Relaxed structures: As2Te3

In As2Te3, one As atom in 14 was replaced by Si, P or Bi. All runs used one cell of 35 atoms, in which the atoms and the lattice relaxed.

As2Te3 (R-3m), relaxed in PBEsol+D3(BJ) (VASP):
{"group": "R-3m", "cell": {"a": 3.999, "c": 27.679}, "sites": [["As", "6c", 0, 0, 0.398], ["Te", "3a", 0, 0, 0], ["Te", "6c", 0, 0, 0.2105]]}

Si substituting for As in As2Te3 (R-3m), 1 in 14, relaxed in r2SCAN+D3(BJ) (our DFT code):
{"group": "R3", "cell": {"a": 10.658, "c": 29.825}, "sites": [["As", "3a", 0, 0, 0.9665], ["As", "9b", 0.0472, 0.2399, 0.8422], ["As", "9b", 0.0482, 0.239, 0.6322], ["As", "9b", 0.1417, 0.7138, 0.967], ["As", "9b", 0.1434, 0.7179, 0.1762], ["Si", "3a", 0, 0, 0.1787], ["Te", "3a", 0, 0, 0.354], ["Te", "3a", 0, 0, 0.5711], ["Te", "3a", 0, 0, 0.7891], ["Te", "9b", 0.0468, 0.2345, 0.2372], ["Te", "9b", 0.048, 0.2388, 0.0197], ["Te", "9b", 0.0492, 0.2389, 0.456], ["Te", "9b", 0.1421, 0.7132, 0.3531], ["Te", "9b", 0.1429, 0.7151, 0.5716], ["Te", "9b", 0.1518, 0.7124, 0.7916]]}

Si substituting for As in As2Te3 (R-3m), 1 in 14, relaxed in rVV10 (our DFT code):
{"group": "R3", "cell": {"a": 10.971, "c": 29.627}, "sites": [["As", "3a", 0, 0, 0.3181], ["As", "9b", 0.0459, 0.8061, 0.9819], ["As", "9b", 0.0544, 0.812, 0.7781], ["As", "9b", 0.1393, 0.4268, 0.3186], ["As", "9b", 0.14, 0.4269, 0.1121], ["Si", "3a", 0, 0, 0.1121], ["Te", "3a", 0, 0, 0.4997], ["Te", "3a", 0, 0, 0.7147], ["Te", "3a", 0, 0, 0.9281], ["Te", "9b", 0.0458, 0.8167, 0.1648], ["Te", "9b", 0.0463, 0.8087, 0.5957], ["Te", "9b", 0.049, 0.8102, 0.3806], ["Te", "9b", 0.1429, 0.4282, 0.9294], ["Te", "9b", 0.1433, 0.4277, 0.4995], ["Te", "9b", 0.1447, 0.4308, 0.7151]]}

Si substituting for As in As2Te3 (R-3m), 1 in 14, relaxed in HSE06+D3(BJ) (our DFT code):
{"group": "R3", "cell": {"a": 10.486, "c": 28.441}, "sites": [["As", "3a", 0, 0, 0.4602], ["As", "9b", 0.0479, 0.8091, 0.1268], ["As", "9b", 0.0501, 0.8093, 0.921], ["As", "9b", 0.1414, 0.4264, 0.2551], ["As", "9b", 0.1435, 0.4286, 0.4606], ["Si", "3a", 0, 0, 0.2509], ["Te", "3a", 0, 0, 0.0709], ["Te", "3a", 0, 0, 0.6441], ["Te", "3a", 0, 0, 0.8573], ["Te", "9b", 0.0455, 0.8079, 0.7377], ["Te", "9b", 0.0456, 0.8176, 0.3078], ["Te", "9b", 0.0487, 0.81, 0.5237], ["Te", "9b", 0.1423, 0.4277, 0.0714], ["Te", "9b", 0.1435, 0.428, 0.6434], ["Te", "9b", 0.1458, 0.4327, 0.8581]]}

P substituting for As in As2Te3 (R-3m), 1 in 14, relaxed in r2SCAN+D3(BJ) (our DFT code):
{"group": "R3", "cell": {"a": 10.707, "c": 29.881}, "sites": [["As", "3a", 0, 0, 0.6775], ["As", "9b", 0.0327, 0.2428, 0.3452], ["As", "9b", 0.0411, 0.2339, 0.5599], ["As", "9b", 0.1384, 0.71, 0.6849], ["As", "9b", 0.1531, 0.7239, 0.8918], ["P", "3a", 0, 0, 0.8755], ["Te", "3a", 0, 0, 0.0693], ["Te", "3a", 0, 0, 0.2837], ["Te", "3a", 0, 0, 0.5055], ["Te", "9b", 0.0469, 0.236, 0.9533], ["Te", "9b", 0.0483, 0.2382, 0.7335], ["Te", "9b", 0.0508, 0.2385, 0.1719], ["Te", "9b", 0.1437, 0.7146, 0.2853], ["Te", "9b", 0.1444, 0.7174, 0.0679], ["Te", "9b", 0.1471, 0.7122, 0.5024]]}

P substituting for As in As2Te3 (R-3m), 1 in 14, relaxed in rVV10 (our DFT code):
{"group": "R3", "cell": {"a": 11.017, "c": 29.616}, "sites": [["As", "3a", 0, 0, 0.9652], ["As", "9b", 0.0352, 0.2435, 0.6329], ["As", "9b", 0.0408, 0.2347, 0.843], ["As", "9b", 0.1379, 0.7097, 0.9729], ["As", "9b", 0.1531, 0.7253, 0.1756], ["P", "3a", 0, 0, 0.1604], ["Te", "3a", 0, 0, 0.3585], ["Te", "3a", 0, 0, 0.5693], ["Te", "3a", 0, 0, 0.7877], ["Te", "9b", 0.0479, 0.2377, 0.2388], ["Te", "9b", 0.0481, 0.2383, 0.0224], ["Te", "9b", 0.0503, 0.239, 0.454], ["Te", "9b", 0.1436, 0.7154, 0.3569], ["Te", "9b", 0.1446, 0.7154, 0.5711], ["Te", "9b", 0.1476, 0.7117, 0.7854]]}

P substituting for As in As2Te3 (R-3m), 1 in 14, relaxed in HSE06+D3(BJ) (our DFT code):
{"group": "R3", "cell": {"a": 10.518, "c": 28.424}, "sites": [["As", "3a", 0, 0, 0.0329], ["As", "9b", 0.0446, 0.8056, 0.6959], ["As", "9b", 0.0558, 0.8153, 0.4909], ["As", "9b", 0.1325, 0.4255, 0.0339], ["As", "9b", 0.1393, 0.4294, 0.8244], ["P", "3a", 0, 0, 0.8335], ["Te", "3a", 0, 0, 0.2137], ["Te", "3a", 0, 0, 0.4295], ["Te", "3a", 0, 0, 0.6415], ["Te", "9b", 0.0453, 0.809, 0.3094], ["Te", "9b", 0.0456, 0.8148, 0.8806], ["Te", "9b", 0.0483, 0.8097, 0.0952], ["Te", "9b", 0.1425, 0.4284, 0.6432], ["Te", "9b", 0.1446, 0.4279, 0.2139], ["Te", "9b", 0.1458, 0.4324, 0.4289]]}

Bi substituting for As in As2Te3 (R-3m), 1 in 14, relaxed in r2SCAN+D3(BJ) (our DFT code):
{"group": "R3", "cell": {"a": 10.795, "c": 30.01}, "sites": [["As", "3a", 0, 0, 0.4654], ["As", "9b", 0.0367, 0.812, 0.9229], ["As", "9b", 0.0575, 0.8215, 0.1304], ["As", "9b", 0.1464, 0.4361, 0.4575], ["As", "9b", 0.1581, 0.4331, 0.2493], ["Bi", "3a", 0, 0, 0.2532], ["Te", "3a", 0, 0, 0.0776], ["Te", "3a", 0, 0, 0.6357], ["Te", "3a", 0, 0, 0.8576], ["Te", "9b", 0.0462, 0.8101, 0.5245], ["Te", "9b", 0.0509, 0.7908, 0.3087], ["Te", "9b", 0.0522, 0.8133, 0.7409], ["Te", "9b", 0.1374, 0.4217, 0.8538], ["Te", "9b", 0.1405, 0.432, 0.6393], ["Te", "9b", 0.1417, 0.4302, 0.0762]]}

Bi substituting for As in As2Te3 (R-3m), 1 in 14, relaxed in rVV10 (our DFT code):
{"group": "R3", "cell": {"a": 11.096, "c": 29.798}, "sites": [["As", "3a", 0, 0, 0.5375], ["As", "9b", 0.0447, 0.2316, 0.2107], ["As", "9b", 0.0565, 0.2334, 0.415], ["As", "9b", 0.1442, 0.7037, 0.7418], ["As", "9b", 0.1535, 0.7226, 0.5386], ["Bi", "3a", 0, 0, 0.7457], ["Te", "3a", 0, 0, 0.1427], ["Te", "3a", 0, 0, 0.3605], ["Te", "3a", 0, 0, 0.926], ["Te", "9b", 0.0425, 0.2356, 0.0242], ["Te", "9b", 0.0455, 0.2362, 0.5938], ["Te", "9b", 0.0482, 0.2447, 0.813], ["Te", "9b", 0.127, 0.7173, 0.3551], ["Te", "9b", 0.1426, 0.7115, 0.1419], ["Te", "9b", 0.1473, 0.7196, 0.9286]]}

Bi substituting for As in As2Te3 (R-3m), 1 in 14, relaxed in PBEsol+D3(BJ) (VASP):
{"group": "R3", "cell": {"a": 10.639, "c": 27.879}, "sites": [["As", "3a", 0, 0, 0.3162], ["As", "9b", 0.0426, 0.8088, 0.7789], ["As", "9b", 0.0471, 0.8101, 0.9829], ["As", "9b", 0.1451, 0.4318, 0.112], ["As", "9b", 0.1474, 0.4275, 0.3154], ["Bi", "3a", 0, 0, 0.1134], ["Te", "3a", 0, 0, 0.5029], ["Te", "3a", 0, 0, 0.7142], ["Te", "3a", 0, 0, 0.9255], ["Te", "9b", 0.0453, 0.8088, 0.3811], ["Te", "9b", 0.0512, 0.7952, 0.1734], ["Te", "9b", 0.0562, 0.8169, 0.5925], ["Te", "9b", 0.1347, 0.4185, 0.7117], ["Te", "9b", 0.1412, 0.4302, 0.5028], ["Te", "9b", 0.1436, 0.4302, 0.9251]]}

Bi substituting for As in As2Te3 (R-3m), 1 in 14, relaxed in HSE06+D3(BJ) (our DFT code):
{"group": "R3", "cell": {"a": 10.606, "c": 28.65}, "sites": [["As", "3a", 0, 0, 0.3191], ["As", "9b", 0.0384, 0.8098, 0.7801], ["As", "9b", 0.0529, 0.8166, 0.9853], ["As", "9b", 0.1469, 0.4323, 0.3145], ["As", "9b", 0.1531, 0.4326, 0.1092], ["Bi", "3a", 0, 0, 0.112], ["Te", "3a", 0, 0, 0.4977], ["Te", "3a", 0, 0, 0.7144], ["Te", "3a", 0, 0, 0.9304], ["Te", "9b", 0.0462, 0.8094, 0.3815], ["Te", "9b", 0.0512, 0.7927, 0.1698], ["Te", "9b", 0.0548, 0.8148, 0.5951], ["Te", "9b", 0.1361, 0.4197, 0.7112], ["Te", "9b", 0.1398, 0.4303, 0.4996], ["Te", "9b", 0.1432, 0.4307, 0.9292]]}
